Relaxed structures: NdGa3

Biaxial strain was applied to NdGa3 in the (001) plane. Positive strain is tensile. The atoms and the rest of the lattice relaxed, so that the only stress is the imposed one.

NdGa3 (Pm-3m), spin-polarized, relaxed in PBEsol:
{"group": "Pm-3m", "cell": {"a": 4.257}, "sites": [["Ga", "3c", 0, 0.5, 0.5], ["Nd", "1a", 0, 0, 0]]}

NdGa3 (Pm-3m), -1.6% biaxial strain in the (001) plane, spin-polarized, relaxed in PBEsol:
{"group": "P4/mmm", "cell": {"a": 4.189, "c": 4.297}, "sites": [["Ga", "1c", 0.5, 0.5, 0], ["Ga", "2e", 0, 0.5, 0.5], ["Nd", "1a", 0, 0, 0]]}

NdGa3 (Pm-3m), -0.8% biaxial strain in the (001) plane, spin-polarized, relaxed in PBEsol:
{"group": "P4/mmm", "cell": {"a": 4.223, "c": 4.277}, "sites": [["Ga", "1c", 0.5, 0.5, 0], ["Ga", "2e", 0, 0.5, 0.5], ["Nd", "1a", 0, 0, 0]]}
